Relaxed structures: CaMg2

In CaMg2, one Ca atom in 12 was replaced by Sc, La or Hf. All runs used one cell of 36 atoms, in which the atoms and the lattice relaxed.

Sc substituting for Ca in CaMg2 (P63/mmc), 1 in 12, relaxed in PBEsol (VASP):
{"group": "P31m", "cell": {"a": 10.683, "c": 9.898}, "sites": [["Ca", "1a", 0, 0, 0.0674], ["Ca", "2b", "1/3", "2/3", 0.0633], ["Ca", "2b", "1/3", "2/3", 0.4384], ["Ca", "3c", 0, 0.6677, 0.9378], ["Ca", "3c", 0, 0.6714, 0.5598], ["Mg", "3c", 0, 0.1619, 0.7446], ["Mg", "3c", 0, 0.3276, 0.4995], ["Mg", "3c", 0, 0.3317, 0.9993], ["Mg", "3c", 0, 0.5017, 0.2501], ["Mg", "6d", 0.1606, 0.8333, 0.2529], ["Mg", "6d", 0.1684, 0.5034, 0.7496], ["Sc", "1a", 0, 0, 0.4409]]}

La substituting for Ca in CaMg2 (P63/mmc), 1 in 12, relaxed in PBEsol (VASP):
{"group": "P31m", "cell": {"a": 10.733, "c": 9.963}, "sites": [["Ca", "1a", 0, 0, 0.0632], ["Ca", "2b", "1/3", "2/3", 0.0619], ["Ca", "2b", "1/3", "2/3", 0.437], ["Ca", "3c", 0, 0.6668, 0.5613], ["Ca", "3c", 0, 0.6674, 0.9384], ["La", "1a", 0, 0, 0.4409], ["Mg", "3c", 0, 0.1642, 0.7493], ["Mg", "3c", 0, 0.3322, 0.4998], ["Mg", "3c", 0, 0.3324, 0.9994], ["Mg", "3c", 0, 0.5025, 0.2487], ["Mg", "6d", 0.1634, 0.8316, 0.2513], ["Mg", "6d", 0.1686, 0.5039, 0.75]]}

Hf substituting for Ca in CaMg2 (P63/mmc), 1 in 12, relaxed in PBEsol (VASP):
{"group": "P31m", "cell": {"a": 10.638, "c": 9.892}, "sites": [["Ca", "1a", 0, 0, 0.0703], ["Ca", "2b", "1/3", "2/3", 0.064], ["Ca", "2b", "1/3", "2/3", 0.4386], ["Ca", "3c", 0, 0.6679, 0.9378], ["Ca", "3c", 0, 0.674, 0.5586], ["Hf", "1a", 0, 0, 0.4433], ["Mg", "3c", 0, 0.1609, 0.7415], ["Mg", "3c", 0, 0.3236, 0.4992], ["Mg", "3c", 0, 0.331, 0.9986], ["Mg", "3c", 0, 0.501, 0.25], ["Mg", "6d", 0.1589, 0.835, 0.2548], ["Mg", "6d", 0.1678, 0.5039, 0.7492]]}
